Relaxed structures: BiSe

One point defect at a time was put into BiSe: Se vacancy (site 1 of 3); Bi-on-Se antisite (site 3 of 3); C interstitial. The perfect cell has 36 atoms. Its lattice was held, and the atoms relaxed.

BiSe (P-3m1), relaxed in PBE+D3(BJ) (GPAW):
{"group": "P-3m1", "cell": {"a": 4.217, "c": 22.611}, "sites": [["Bi", "2c", 0, 0, 0.1204], ["Bi", "2d", "1/3", "2/3", 0.4602], ["Bi", "2d", "1/3", "2/3", 0.7145], ["Se", "2c", 0, 0, 0.3548], ["Se", "2d", "1/3", "2/3", 0.2042], ["Se", "2d", "1/3", "2/3", 0.9469]]}

A neutral Se vacancy (site 1 of 3) in BiSe (P-3m1), 36-atom cell, relaxed in PBE+D3(BJ) (GPAW):
{"group": "P31m", "cell": {"a": 7.304, "c": 22.611}, "sites": [["Bi", "1a", 0, 0, 0.1259], ["Bi", "1a", 0, 0, 0.8791], ["Bi", "2b", "1/3", "2/3", 0.123], ["Bi", "2b", "1/3", "2/3", 0.8791], ["Bi", "3c", 0, 0.3276, 0.455], ["Bi", "3c", 0, 0.3333, 0.7131], ["Bi", "3c", 0, 0.6616, 0.5351], ["Bi", "3c", 0, 0.6974, 0.2907], ["Se", "1a", 0, 0, 0.6442], ["Se", "2b", "1/3", "2/3", 0.353], ["Se", "2b", "1/3", "2/3", 0.6435], ["Se", "3c", 0, 0.3336, 0.9466], ["Se", "3c", 0, 0.3386, 0.2079], ["Se", "3c", 0, 0.6663, 0.0562], ["Se", "3c", 0, 0.6669, 0.7951]]}

A neutral Bi-on-Se antisite (site 3 of 3) in BiSe (P-3m1), 36-atom cell, relaxed in PBE+D3(BJ) (GPAW):
{"group": "P31m", "cell": {"a": 7.304, "c": 22.611}, "sites": [["Bi", "1a", 0, 0, 0.039], ["Bi", "1a", 0, 0, 0.286], ["Bi", "1a", 0, 0, 0.5409], ["Bi", "2b", "1/3", "2/3", 0.2867], ["Bi", "2b", "1/3", "2/3", 0.5399], ["Bi", "3c", 0, 0.3322, 0.878], ["Bi", "3c", 0, 0.3351, 0.1212], ["Bi", "3c", 0, 0.6669, 0.7139], ["Bi", "3c", 0, 0.6674, 0.4585], ["Se", "1a", 0, 0, 0.7944], ["Se", "2b", "1/3", "2/3", 0.0546], ["Se", "2b", "1/3", "2/3", 0.795], ["Se", "3c", 0, 0.3323, 0.6446], ["Se", "3c", 0, 0.3384, 0.3577], ["Se", "3c", 0, 0.665, 0.9458], ["Se", "3c", 0, 0.6747, 0.2093]]}

A neutral C interstitial in BiSe (P-3m1), 36-atom cell, spin-polarized, relaxed in PBE+D3(BJ) (GPAW):
37
Lattice="6.3258 -3.6522 0 -6.3258 -3.6522 0 0 0 -22.6109" pbc="T T T"
Se 0.075 -4.913 -21.336
Se 2.169 -1.334 -21.275
Se -1.978 -1.211 -21.275
Bi -6.232 -3.678 -19.775
Bi -2.008 -3.71 -19.79
Bi 2.178 -3.721 -19.775
Se -2.041 -6.118 -17.913
Se -4.11 -2.497 -17.878
Se 0.061 -2.478 -17.913
Bi -4.153 -4.903 -16.089
Bi 0.07 -4.91 -16.092
Bi -2.047 -1.257 -16.089
Se -6.262 -3.681 -14.529
Se -2.038 -3.693 -14.529
Se 2.166 -3.693 -14.529
Bi -4.213 -2.437 -12.226
Bi -0.001 -2.428 -12.202
Bi 4.211 -2.437 -12.202
Bi -4.22 -4.857 -10.387
Bi 0.007 -4.874 -10.401
Bi 4.205 -4.874 -10.387
Se -2.141 -3.633 -8.072
Se 2.022 -3.585 -8.092
Se 6.224 -3.611 -8.092
Bi 2.07 -6.065 -6.504
Bi -0.061 -2.354 -6.518
Bi 4.116 -2.422 -6.518
Se -0.1 -4.812 -4.763
Se 4.087 -4.908 -4.713
Se -4.25 -4.738 -4.713
Bi -0.101 -7.175 -2.854
Bi 1.946 -3.629 -2.854
Bi -2.039 -3.693 -2.721
C 1.414 -5.686 -1.961
Se 4.15 -2.505 -1.262
Se 0.027 -2.341 -1.262
Se -3.748 -2.706 -0.713
